Crystal record: Co2PtCu4 (Imm2)

This crystal was derived from Co2PtNi4 (Imm2; itself made from Ni by substitution) by replacing Ni by Cu.

The geometry is from PBEsol (420 eV cutoff) under symmetry constraints. Single-point runs followed with the hybrid HSE06. Values from the machine-learned potential SevenNet-l3i5 and r2SCAN follow a separate relaxation.

Computing times, on virtual CPUs of a shared AMD EPYC server
Method | k-points | One run
PBEsol | 14×14×14 | 5.6 min on 2 CPUs
r2SCAN | 14×14×14 | 2.7 min on 4 CPUs
HSE06 | 11×11×11 | 3.8 min on 16 CPUs
SevenNet-l3i5 | n/a | under 1 s on 1 CPU
PBEsol+DMFT (w2dynamics) | 14×14×14 | not given
One run is the wall time to compute the 7-atom cell from scratch, at fixed geometry with those k-points, plus any analysis of its bands, orbitals and charges, which differs between methods. DMFT's k-points and times are for primitive cells, which can have fewer atoms, and one run covers its bands and all the iterations of its loop.

HSE06 tends to make a metal's bands too wide and its moments too large, so a GGA is often nearer to measurement. The density of states is a broadened average over interpolated bands, and can be 20% or more from the value at the Fermi level itself. Bulk Co2PtCu4 was computed with parallel spins. At its relaxed geometry under PBEsol, the lower of two antiparallel starts ends within 15 meV per magnetic atom, so the true order is left open.

data_Co2PtCu4
_symmetry_space_group_name_H-M 'Imm2'
_symmetry_Int_Tables_number 44
_cell_length_a 2.58
_cell_length_b 3.572
_cell_length_c 17.827
_cell_angle_alpha 90
_cell_angle_beta 90
_cell_angle_gamma 90
loop_
_atom_site_label
_atom_site_fract_x
_atom_site_fract_y
_atom_site_fract_z
Co1 0 0 0.8549
Co2 0 0 0.5732
Cu1 0 0 0.0058
Cu2 0 0 0.2823
Cu3 0 0 0.7136
Cu4 0 0 0.1429
Pt1 0 0 0.4272

Property | PBEsol | HSE06 | SevenNet-l3i5 | r2SCAN
Formation energy (eV/atom) | 0.079 | n/a | 0.052 | 0.050
Spin moment per atom (μB) | 0.51 | 0.67 | n/a | 0.60
Volume per atom (Å³) | 11.73 | n/a | 12.17 | 12.13
Bulk modulus (GPa) | n/a | n/a | 195 | n/a
Density of states at E_F (states/eV per atom) | 0.91 | 0.31 | n/a | 0.61

It has no band gap in PBEsol, and the states at the Fermi level are mainly Co d. It has none in HSE06 either. The force field EAM disagrees on the bulk modulus, giving 143 GPa. Dynamical mean-field theory (PBEsol+DMFT in w2dynamics; U = 7.3 eV and J = 0.88 eV on Co d) describes the paramagnet at 600 K. Such results depend on U and J. The paramagnet is a metal whose quasiparticles are damped, so its mass enhancement is rough. It has a mass enhancement of 3.8 and unscreened d moments of up to 1.4 μB.

At 0 K, SevenNet-l3i5 finds no imaginary vibration in a supercell of 56 atoms. In PBEsol it is unstable against its elements.